Relaxed structures: C12H6Se6

Hydrostatic pressure was applied to C12H6Se6. The atoms and the lattice relaxed at each pressure.

C12H6Se6 (C2/c), relaxed in LDA (VASP):
{"group": "C2/c", "cell": {"a": 23.852, "b": 10.254, "c": 5.514, "beta": 92.46}, "sites": [["C", "8f", 0.0459, 0.1922, 0.5028], ["C", "8f", 0.0738, 0.1078, 0.3589], ["C", "8f", 0.079, 0.253, 0.6873], ["C", "8f", 0.1351, 0.219, 0.7004], ["C", "8f", 0.1766, 0.2636, 0.8718], ["C", "8f", 0.2315, 0.2261, 0.906], ["H", "8f", 0.0007, 0.2094, 0.4764], ["H", "8f", 0.0578, 0.0478, 0.2068], ["H", "8f", 0.0615, 0.3216, 0.8174], ["Se", "8f", 0.1495, 0.0994, 0.4494], ["Se", "8f", 0.1511, 0.3971, 0.0839], ["Se", "8f", 0.2355, 0.3919, 0.3163]]}

C12H6Se6 (C2/c), relaxed in BEEF-vdW (VASP):
{"group": "C2/c", "cell": {"a": 24.69, "b": 11.127, "c": 6.112, "beta": 95.08}, "sites": [["C", "8f", 0.0489, 0.1992, 0.5134], ["C", "8f", 0.0744, 0.1179, 0.3889], ["C", "8f", 0.0824, 0.2543, 0.6849], ["C", "8f", 0.1368, 0.2195, 0.7074], ["C", "8f", 0.1782, 0.2616, 0.8688], ["C", "8f", 0.2316, 0.2264, 0.9129], ["H", "8f", 0.006, 0.2192, 0.4838], ["H", "8f", 0.0576, 0.0643, 0.252], ["H", "8f", 0.0661, 0.3184, 0.7954], ["Se", "8f", 0.1484, 0.1043, 0.4831], ["Se", "8f", 0.1539, 0.3937, 0.0454], ["Se", "8f", 0.2363, 0.3894, 0.2753]]}

C12H6Se6 (C2/c), relaxed in r2SCAN+D4 (our DFT code):
{"group": "C2/c", "cell": {"a": 24.05, "b": 10.63, "c": 5.743, "beta": 93.2}, "sites": [["C", "8f", 0.047, 0.1957, 0.505], ["C", "8f", 0.0739, 0.1114, 0.3718], ["C", "8f", 0.0803, 0.2543, 0.6832], ["C", "8f", 0.1357, 0.2186, 0.7022], ["C", "8f", 0.1771, 0.2619, 0.8704], ["C", "8f", 0.2316, 0.226, 0.9085], ["H", "8f", 0.003, 0.2152, 0.476], ["H", "8f", 0.0575, 0.0546, 0.228], ["H", "8f", 0.0634, 0.3224, 0.8006], ["Se", "8f", 0.1487, 0.0995, 0.4655], ["Se", "8f", 0.1512, 0.3921, 0.0706], ["Se", "8f", 0.2351, 0.3909, 0.2967]]}

C12H6Se6 (C2/c), at 2 GPa, relaxed in r2SCAN+D3(BJ) (our DFT code) (doubtful: two programs disagree under rVV10):
{"group": "C2/c", "cell": {"a": 22.588, "b": 9.722, "c": 5.802, "beta": 91.8}, "sites": [["C", "8f", 0.0389, 0.2092, 0.4979], ["C", "8f", 0.0669, 0.1096, 0.3769], ["C", "8f", 0.0737, 0.2735, 0.672], ["C", "8f", 0.131, 0.2256, 0.7004], ["C", "8f", 0.1735, 0.2667, 0.8731], ["C", "8f", 0.2314, 0.2274, 0.9061], ["H", "8f", 0.0068, 0.2363, 0.0387], ["H", "8f", 0.0501, 0.047, 0.2362], ["H", "8f", 0.0566, 0.3557, 0.7773], ["Se", "8f", 0.143, 0.3943, 0.0924], ["Se", "8f", 0.1449, 0.0893, 0.4765], ["Se", "8f", 0.2318, 0.3918, 0.3091]]}

C12H6Se6 (C2/c), at 2 GPa, relaxed in rVV10 (our DFT code) (doubtful: two programs disagree under rVV10):
{"group": "C2/c", "cell": {"a": 22.689, "b": 9.736, "c": 5.862, "beta": 91.74}, "sites": [["C", "8f", 0.0383, 0.2121, 0.4986], ["C", "8f", 0.0654, 0.1104, 0.3789], ["C", "8f", 0.0736, 0.2762, 0.6713], ["C", "8f", 0.1306, 0.2263, 0.7023], ["C", "8f", 0.1731, 0.2667, 0.874], ["C", "8f", 0.2312, 0.2284, 0.9066], ["H", "8f", 0.0073, 0.2413, 0.038], ["H", "8f", 0.0483, 0.0477, 0.239], ["H", "8f", 0.0568, 0.3601, 0.7744], ["Se", "8f", 0.1418, 0.3951, 0.0951], ["Se", "8f", 0.1441, 0.0862, 0.4785], ["Se", "8f", 0.2318, 0.3903, 0.3151]]}

C12H6Se6 (C2/c), at 2 GPa, relaxed in BEEF-vdW (VASP):
{"group": "C2/c", "cell": {"a": 23.051, "b": 9.897, "c": 6.03, "beta": 92.63}, "sites": [["C", "8f", 0.0411, 0.2165, 0.5024], ["C", "8f", 0.0674, 0.1158, 0.3885], ["C", "8f", 0.0761, 0.2781, 0.6727], ["C", "8f", 0.132, 0.2274, 0.7059], ["C", "8f", 0.1743, 0.2669, 0.8743], ["C", "8f", 0.2314, 0.2284, 0.9086], ["H", "8f", 0.0033, 0.2466, 0.0353], ["H", "8f", 0.0502, 0.0548, 0.2529], ["H", "8f", 0.06, 0.3606, 0.7707], ["Se", "8f", 0.1441, 0.0889, 0.4918], ["Se", "8f", 0.1447, 0.3951, 0.0845], ["Se", "8f", 0.2326, 0.3893, 0.302]]}

C12H6Se6 (C2/c), at 2 GPa, relaxed in r2SCAN+D4 (our DFT code):
{"group": "C2/c", "cell": {"a": 22.587, "b": 9.738, "c": 5.815, "beta": 91.89}, "sites": [["C", "8f", 0.0389, 0.209, 0.4979], ["C", "8f", 0.0669, 0.1094, 0.3776], ["C", "8f", 0.0737, 0.2733, 0.6717], ["C", "8f", 0.1311, 0.2254, 0.7006], ["C", "8f", 0.1735, 0.2666, 0.8731], ["C", "8f", 0.2313, 0.2275, 0.9063], ["H", "8f", 0.0068, 0.2362, 0.0389], ["H", "8f", 0.05, 0.0468, 0.2372], ["H", "8f", 0.0567, 0.3555, 0.7764], ["Se", "8f", 0.1431, 0.394, 0.091], ["Se", "8f", 0.1449, 0.0887, 0.478], ["Se", "8f", 0.2319, 0.3919, 0.3076]]}

C12H6Se6 (C2/c), at 2 GPa, relaxed in LDA (CP2K):
{"group": "C2/c", "cell": {"a": 22.806, "b": 9.581, "c": 5.53, "beta": 91.47}, "sites": [["C", "8f", 0.0397, 0.2052, 0.4984], ["C", "8f", 0.0676, 0.1073, 0.3651], ["C", "8f", 0.0743, 0.2707, 0.6784], ["C", "8f", 0.1315, 0.2254, 0.7002], ["C", "8f", 0.1739, 0.2677, 0.875], ["C", "8f", 0.2313, 0.2281, 0.9037], ["H", "8f", 0.0065, 0.2294, 0.0338], ["H", "8f", 0.0508, 0.0424, 0.2171], ["H", "8f", 0.0573, 0.3522, 0.7957], ["Se", "8f", 0.1455, 0.3994, 0.1051], ["Se", "8f", 0.1458, 0.0901, 0.4592], ["Se", "8f", 0.2335, 0.389, 0.3325]]}

C12H6Se6 (C2/c), at 4 GPa, relaxed in r2SCAN+D3(BJ) (our DFT code) (doubtful: two programs disagree under rVV10):
{"group": "C2/c", "cell": {"a": 21.989, "b": 9.388, "c": 5.776, "beta": 91.08}, "sites": [["C", "8f", 0.0357, 0.2102, 0.4953], ["C", "8f", 0.0646, 0.1053, 0.3775], ["C", "8f", 0.071, 0.2781, 0.6681], ["C", "8f", 0.1294, 0.227, 0.699], ["C", "8f", 0.1719, 0.2679, 0.8738], ["C", "8f", 0.2313, 0.228, 0.905], ["H", "8f", 0.0109, 0.2388, 0.0438], ["H", "8f", 0.048, 0.0396, 0.2372], ["H", "8f", 0.0536, 0.3651, 0.771], ["Se", "8f", 0.1393, 0.394, 0.0999], ["Se", "8f", 0.1443, 0.0844, 0.4768], ["Se", "8f", 0.2302, 0.3929, 0.3144]]}

C12H6Se6 (C2/c), at 4 GPa, relaxed in rVV10 (our DFT code) (doubtful: two programs disagree under rVV10):
{"group": "C2/c", "cell": {"a": 22.115, "b": 9.412, "c": 5.836, "beta": 91.06}, "sites": [["C", "8f", 0.0355, 0.2123, 0.4955], ["C", "8f", 0.0638, 0.106, 0.3784], ["C", "8f", 0.071, 0.2798, 0.6675], ["C", "8f", 0.1292, 0.2276, 0.7], ["C", "8f", 0.1717, 0.2678, 0.8742], ["C", "8f", 0.2312, 0.2287, 0.9053], ["H", "8f", 0.011, 0.2425, 0.043], ["H", "8f", 0.0469, 0.0405, 0.2386], ["H", "8f", 0.0536, 0.3676, 0.7693], ["Se", "8f", 0.1381, 0.3948, 0.1012], ["Se", "8f", 0.144, 0.0823, 0.4775], ["Se", "8f", 0.2301, 0.3913, 0.3193]]}

C12H6Se6 (C2/c), at 4 GPa, relaxed in BEEF-vdW (VASP):
{"group": "C2/c", "cell": {"a": 22.412, "b": 9.512, "c": 5.909, "beta": 91.57}, "sites": [["C", "8f", 0.0378, 0.2171, 0.4978], ["C", "8f", 0.0652, 0.1115, 0.383], ["C", "8f", 0.0731, 0.282, 0.6694], ["C", "8f", 0.1302, 0.2287, 0.7027], ["C", "8f", 0.1727, 0.2681, 0.8749], ["C", "8f", 0.2313, 0.2285, 0.9065], ["H", "8f", 0.0076, 0.2484, 0.0409], ["H", "8f", 0.0482, 0.0476, 0.2457], ["H", "8f", 0.0564, 0.3688, 0.7682], ["Se", "8f", 0.1408, 0.3949, 0.0963], ["Se", "8f", 0.1436, 0.0847, 0.4852], ["Se", "8f", 0.2311, 0.391, 0.312]]}

C12H6Se6 (C2/c), at 4 GPa, relaxed in r2SCAN+D4 (our DFT code):
{"group": "C2/c", "cell": {"a": 22.018, "b": 9.404, "c": 5.778, "beta": 91.15}, "sites": [["C", "8f", 0.0359, 0.21, 0.4955], ["C", "8f", 0.0648, 0.1055, 0.3775], ["C", "8f", 0.0711, 0.2777, 0.6683], ["C", "8f", 0.1295, 0.2268, 0.6991], ["C", "8f", 0.1721, 0.2679, 0.8736], ["C", "8f", 0.2314, 0.2279, 0.905], ["H", "8f", 0.0106, 0.2385, 0.0433], ["H", "8f", 0.0481, 0.04, 0.2374], ["H", "8f", 0.0538, 0.3643, 0.7711], ["Se", "8f", 0.1396, 0.394, 0.0987], ["Se", "8f", 0.1443, 0.0848, 0.4772], ["Se", "8f", 0.2304, 0.393, 0.3134]]}

C12H6Se6 (C2/c), at 4 GPa, relaxed in LDA (CP2K):
{"group": "C2/c", "cell": {"a": 22.277, "b": 9.235, "c": 5.52, "beta": 90.83}, "sites": [["C", "8f", 0.0367, 0.2097, 0.4966], ["C", "8f", 0.0649, 0.105, 0.3678], ["C", "8f", 0.072, 0.2783, 0.6746], ["C", "8f", 0.1298, 0.2277, 0.6997], ["C", "8f", 0.1725, 0.2692, 0.8764], ["C", "8f", 0.2312, 0.2288, 0.9026], ["H", "8f", 0.0103, 0.2368, 0.0381], ["H", "8f", 0.0478, 0.037, 0.2211], ["H", "8f", 0.0551, 0.3662, 0.7874], ["Se", "8f", 0.1423, 0.3994, 0.1142], ["Se", "8f", 0.1444, 0.0854, 0.4615], ["Se", "8f", 0.2322, 0.3881, 0.3392]]}

C12H6Se6 (C2/c), at 6 GPa, relaxed in r2SCAN+D3(BJ) (our DFT code) (doubtful: two programs disagree under rVV10):
{"group": "C2/c", "cell": {"a": 21.645, "b": 9.187, "c": 5.717, "beta": 90.48}, "sites": [["C", "8f", 0.0339, 0.2105, 0.4934], ["C", "8f", 0.0635, 0.1025, 0.3762], ["C", "8f", 0.0694, 0.2809, 0.6661], ["C", "8f", 0.1285, 0.2281, 0.6975], ["C", "8f", 0.171, 0.2689, 0.8744], ["C", "8f", 0.2313, 0.2282, 0.9038], ["H", "8f", 0.0132, 0.2397, 0.0464], ["H", "8f", 0.047, 0.0348, 0.2356], ["H", "8f", 0.0518, 0.3704, 0.769], ["Se", "8f", 0.1373, 0.3943, 0.1061], ["Se", "8f", 0.1443, 0.0823, 0.4742], ["Se", "8f", 0.2295, 0.3936, 0.3196]]}

C12H6Se6 (C2/c), at 6 GPa, relaxed in rVV10 (our DFT code) (doubtful: two programs disagree under rVV10):
{"group": "C2/c", "cell": {"a": 21.758, "b": 9.204, "c": 5.789, "beta": 90.52}, "sites": [["C", "8f", 0.0336, 0.2126, 0.4941], ["C", "8f", 0.0625, 0.1032, 0.378], ["C", "8f", 0.0694, 0.2824, 0.6657], ["C", "8f", 0.1283, 0.2285, 0.6988], ["C", "8f", 0.1708, 0.2686, 0.8747], ["C", "8f", 0.2312, 0.2289, 0.9046], ["H", "8f", 0.0134, 0.2434, 0.0456], ["H", "8f", 0.0459, 0.0357, 0.2379], ["H", "8f", 0.0517, 0.3728, 0.7671], ["Se", "8f", 0.136, 0.3946, 0.1069], ["Se", "8f", 0.1439, 0.0801, 0.4756], ["Se", "8f", 0.2292, 0.3921, 0.3233]]}

C12H6Se6 (C2/c), at 6 GPa, relaxed in BEEF-vdW (VASP):
{"group": "C2/c", "cell": {"a": 21.986, "b": 9.283, "c": 5.821, "beta": 90.87}, "sites": [["C", "8f", 0.0355, 0.2158, 0.4951], ["C", "8f", 0.0638, 0.1073, 0.3801], ["C", "8f", 0.071, 0.2838, 0.6669], ["C", "8f", 0.1291, 0.2293, 0.7001], ["C", "8f", 0.1716, 0.2688, 0.875], ["C", "8f", 0.2313, 0.2287, 0.9051], ["H", "8f", 0.0107, 0.2472, 0.0442], ["H", "8f", 0.047, 0.0409, 0.242], ["H", "8f", 0.0539, 0.3732, 0.7665], ["Se", "8f", 0.1382, 0.3944, 0.1036], ["Se", "8f", 0.1437, 0.0821, 0.4802], ["Se", "8f", 0.23, 0.392, 0.3185]]}

C12H6Se6 (C2/c), at 6 GPa, relaxed in r2SCAN+D4 (our DFT code):
{"group": "C2/c", "cell": {"a": 21.665, "b": 9.193, "c": 5.72, "beta": 90.53}, "sites": [["C", "8f", 0.0341, 0.2105, 0.4936], ["C", "8f", 0.0637, 0.1025, 0.3765], ["C", "8f", 0.0695, 0.2807, 0.6662], ["C", "8f", 0.1286, 0.2281, 0.6976], ["C", "8f", 0.1712, 0.2688, 0.8742], ["C", "8f", 0.2314, 0.2282, 0.9038], ["H", "8f", 0.013, 0.2397, 0.046], ["H", "8f", 0.0471, 0.0349, 0.2361], ["H", "8f", 0.0519, 0.3702, 0.769], ["Se", "8f", 0.1375, 0.3942, 0.1051], ["Se", "8f", 0.1442, 0.0824, 0.475], ["Se", "8f", 0.2295, 0.3937, 0.3188]]}

C12H6Se6 (C2/c), at 6 GPa, relaxed in LDA (CP2K):
{"group": "C2/c", "cell": {"a": 21.868, "b": 9.011, "c": 5.504, "beta": 90.29}, "sites": [["C", "8f", 0.0346, 0.2108, 0.4946], ["C", "8f", 0.0634, 0.1019, 0.3688], ["C", "8f", 0.0701, 0.2819, 0.6717], ["C", "8f", 0.1287, 0.2289, 0.6985], ["C", "8f", 0.1715, 0.27, 0.8772], ["C", "8f", 0.2312, 0.2292, 0.9017], ["H", "8f", 0.0129, 0.2393, 0.0424], ["H", "8f", 0.0464, 0.0319, 0.2221], ["H", "8f", 0.0529, 0.3733, 0.7823], ["Se", "8f", 0.1397, 0.3991, 0.1194], ["Se", "8f", 0.1441, 0.0823, 0.462], ["Se", "8f", 0.2312, 0.3883, 0.3429]]}

C12H6Se6 (C2/c), at 8 GPa, relaxed in r2SCAN+D3(BJ) (our DFT code):
{"group": "C2/c", "cell": {"a": 21.395, "b": 9.035, "c": 5.664, "beta": 90.0}, "sites": [["C", "8f", 0.0327, 0.2107, 0.4922], ["C", "8f", 0.0627, 0.1002, 0.3753], ["C", "8f", 0.0683, 0.2831, 0.6648], ["C", "8f", 0.1279, 0.2292, 0.6964], ["C", "8f", 0.1704, 0.2697, 0.8751], ["C", "8f", 0.2313, 0.2285, 0.9029], ["H", "8f", 0.0149, 0.2402, 0.0482], ["H", "8f", 0.0463, 0.0309, 0.2344], ["H", "8f", 0.0506, 0.3747, 0.7679], ["Se", "8f", 0.1358, 0.3945, 0.1111], ["Se", "8f", 0.1443, 0.0809, 0.4716], ["Se", "8f", 0.2289, 0.3942, 0.3243]]}

C12H6Se6 (C2/c), at 8 GPa, relaxed in rVV10 (our DFT code):
{"group": "C2/c", "cell": {"a": 21.511, "b": 9.056, "c": 5.732, "beta": 90.02}, "sites": [["C", "8f", 0.0324, 0.2127, 0.4926], ["C", "8f", 0.0618, 0.1006, 0.3771], ["C", "8f", 0.0683, 0.2846, 0.6641], ["C", "8f", 0.1277, 0.2292, 0.6975], ["C", "8f", 0.1701, 0.2692, 0.8755], ["C", "8f", 0.2313, 0.2292, 0.9035], ["H", "8f", 0.015, 0.244, 0.0478], ["H", "8f", 0.0453, 0.0315, 0.2366], ["H", "8f", 0.0505, 0.377, 0.7657], ["Se", "8f", 0.1344, 0.3943, 0.1121], ["Se", "8f", 0.1439, 0.0782, 0.4733], ["Se", "8f", 0.2286, 0.3925, 0.328]]}

C12H6Se6 (C2/c), at 8 GPa, relaxed in LDA (VASP):
{"group": "C2/c", "cell": {"a": 21.427, "b": 8.846, "c": 5.486, "beta": 90.54}, "sites": [["C", "8f", 0.0328, 0.2107, 0.0083], ["C", "8f", 0.0627, 0.0984, 0.1319], ["C", "8f", 0.0683, 0.2845, 0.832], ["C", "8f", 0.1278, 0.2296, 0.8033], ["C", "8f", 0.1704, 0.2706, 0.6225], ["C", "8f", 0.2313, 0.2288, 0.5987], ["H", "8f", 0.0156, 0.2401, 0.4522], ["H", "8f", 0.0459, 0.0266, 0.2792], ["H", "8f", 0.0503, 0.3787, 0.7218], ["Se", "8f", 0.1367, 0.3982, 0.3772], ["Se", "8f", 0.1447, 0.0806, 0.0394], ["Se", "8f", 0.23, 0.3924, 0.159]]}

C12H6Se6 (C2/c), at 8 GPa, relaxed in r2SCAN+D4 (our DFT code):
{"group": "C2/c", "cell": {"a": 21.41, "b": 9.039, "c": 5.663, "beta": 90.05}, "sites": [["C", "8f", 0.0329, 0.2106, 0.4923], ["C", "8f", 0.0629, 0.1002, 0.3755], ["C", "8f", 0.0685, 0.2828, 0.6649], ["C", "8f", 0.128, 0.2288, 0.6965], ["C", "8f", 0.1705, 0.2695, 0.875], ["C", "8f", 0.2314, 0.2284, 0.903], ["H", "8f", 0.0146, 0.2402, 0.0478], ["H", "8f", 0.0463, 0.0308, 0.2347], ["H", "8f", 0.0508, 0.3743, 0.768], ["Se", "8f", 0.1359, 0.3941, 0.1107], ["Se", "8f", 0.1443, 0.0807, 0.4722], ["Se", "8f", 0.229, 0.3941, 0.3236]]}
